Relaxed structures: ZnS

The amount of Re in ZnS was varied, by putting it in place of one Zn atom in cells of 32, 16 and 8 atoms. In each cell the atoms and the lattice relaxed.

ZnS (F-43m), relaxed in LDA+U (Quantum ESPRESSO):
{"group": "F-43m", "cell": {"a": 5.323}, "sites": [["S", "4d", 0.25, 0.25, 0.75], ["Zn", "4a", 0, 0, 0]]}

ZnS (F-43m), relaxed in TM (VASP):
{"group": "F-43m", "cell": {"a": 5.368}, "sites": [["S", "4d", 0.25, 0.25, 0.75], ["Zn", "4a", 0, 0, 0]]}

Re substituting for Zn in ZnS (F-43m), 6.25% Re, spin-polarized, relaxed in r2SCAN (VASP):
{"group": "I-43m", "cell": {"a": 10.776}, "sites": [["Re", "2a", 0, 0, 0], ["S", "8c", 0.1239, 0.1239, 0.8761], ["S", "24g", 0.1248, 0.1248, 0.3745], ["Zn", "6b", 0, 0, 0.5], ["Zn", "24g", 0.0004, 0.2506, 0.7494]]}

Re substituting for Zn in ZnS (F-43m), 6.25% Re, spin-polarized, relaxed in PBEsol (ABINIT):
{"group": "I-43m", "cell": {"a": 10.715}, "sites": [["Re", "2a", 0, 0, 0], ["S", "8c", 0.1229, 0.1229, 0.8771], ["S", "24g", 0.1248, 0.1248, 0.3744], ["Zn", "6b", 0, 0, 0.5], ["Zn", "24g", 0.0005, 0.2506, 0.7494]]}

Re substituting for Zn in ZnS (F-43m), 12.5% Re, spin-polarized, relaxed in r2SCAN (VASP):
{"group": "F-43m", "cell": {"a": 10.78}, "sites": [["Re", "4a", 0, 0, 0], ["S", "16e", 0.1234, 0.1234, 0.8766], ["S", "16e", 0.1249, 0.1249, 0.3751], ["Zn", "4b", 0, 0, 0.5], ["Zn", "24g", 0.0004, 0.25, 0.25]]}

Re substituting for Zn in ZnS (F-43m), 12.5% Re, spin-polarized, relaxed in PBEsol (ABINIT):
{"group": "F-43m", "cell": {"a": 10.711}, "sites": [["Re", "4a", 0, 0, 0], ["S", "16e", 0.1226, 0.1226, 0.8774], ["S", "16e", 0.1249, 0.1249, 0.3751], ["Zn", "4b", 0, 0, 0.5], ["Zn", "24g", 0.0003, 0.25, 0.25]]}

Re substituting for Zn in ZnS (F-43m), 12.5% Re, spin-polarized, relaxed in TM (VASP):
{"group": "F-43m", "cell": {"a": 10.746}, "sites": [["Re", "4a", 0, 0, 0], ["S", "16e", 0.1235, 0.1235, 0.8765], ["S", "16e", 0.1249, 0.1249, 0.3751], ["Zn", "4b", 0, 0, 0.5], ["Zn", "24g", 0, 0.25, 0.25]]}

Re substituting for Zn in ZnS (F-43m), 25% Re, spin-polarized, relaxed in r2SCAN (VASP) (doubtful):
{"group": "P-43m", "cell": {"a": 5.387}, "sites": [["Re", "1a", 0, 0, 0], ["S", "4e", 0.2467, 0.2467, 0.2467], ["Zn", "3c", 0, 0.5, 0.5]]}

Re substituting for Zn in ZnS (F-43m), 25% Re, spin-polarized, relaxed in PBEsol (ABINIT):
{"group": "P-43m", "cell": {"a": 5.347}, "sites": [["Re", "1a", 0, 0, 0], ["S", "4e", 0.2454, 0.2454, 0.2454], ["Zn", "3c", 0, 0.5, 0.5]]}

Re substituting for Zn in ZnS (F-43m), 25% Re, spin-polarized, relaxed in LDA+U (Quantum ESPRESSO):
{"group": "P-43m", "cell": {"a": 5.317}, "sites": [["Re", "1a", 0, 0, 0], ["S", "4e", 0.2451, 0.2451, 0.2451], ["Zn", "3c", 0, 0.5, 0.5]]}

Re substituting for Zn in ZnS (F-43m), 25% Re, spin-polarized, relaxed in TM (VASP):
{"group": "P-43m", "cell": {"a": 5.366}, "sites": [["Re", "1a", 0, 0, 0], ["S", "4e", 0.247, 0.247, 0.247], ["Zn", "3c", 0, 0.5, 0.5]]}
